Relaxed structures: LuTlPI

A second layer was laid on a sheet of LuTlPI, in different stackings. The atoms and the in-plane lattice relaxed, and the threefold axis kept the layers from sliding.

A sheet of LuTlPI, relaxed in rev-vdW-DF2 (VASP):
4
Lattice="4.0496 0 0 -2.0248 3.5071 0 0 0 18.2191" pbc="T T F"
Tl 0 2.338 6.511
P 0 0 8.361
Lu 2.025 1.169 9.674
I 0 2.338 11.71

A sheet of LuTlPI, two layers, parallel, Tl over I, relaxed in rev-vdW-DF2 (VASP):
8
Lattice="4.0481 0 0 -2.024 3.5058 0 0 0 27.0975" pbc="T T F"
Tl 0 2.337 6.31
P 0 0 8.162
Lu 2.024 1.169 9.475
I 0 2.337 11.514
Tl 0 2.337 15.585
P 0 0 17.436
Lu 2.024 1.169 18.75
I 0 2.337 20.787

A sheet of LuTlPI, two layers, parallel, Tl over Lu, relaxed in rev-vdW-DF2 (VASP):
8
Lattice="4.0513 0 0 -2.0256 3.5085 0 0 0 26.3975" pbc="T T F"
Tl 0 2.339 6.301
P 0 0 8.151
Lu 2.026 1.17 9.462
I 0 2.339 11.501
Tl 2.026 1.17 14.902
P 0 2.339 16.747
Lu 0 0 18.06
I 2.026 1.17 20.096

A sheet of LuTlPI, two layers, turned 180°, Tl over I, relaxed in rev-vdW-DF2 (VASP):
8
Lattice="4.0481 0 0 -2.024 3.5057 0 0 0 27.0975" pbc="T T F"
Tl 0 2.337 6.308
P 0 0 8.16
Lu 2.024 1.169 9.474
I 0 2.337 11.513
Tl 0 2.337 15.587
P 2.024 1.169 17.438
Lu 0 0 18.752
I 0 2.337 20.789

A sheet of LuTlPI, two layers, turned 180°, Tl over Lu, relaxed in rev-vdW-DF2 (VASP):
8
Lattice="4.052 0 0 -2.026 3.5091 0 0 0 26.3975" pbc="T T F"
Tl 0 2.339 6.3
P 0 0 8.15
Lu 2.026 1.17 9.461
I 0 2.339 11.499
Tl 2.026 1.17 14.904
P 0 0 16.749
Lu 0 2.339 18.061
I 2.026 1.17 20.096
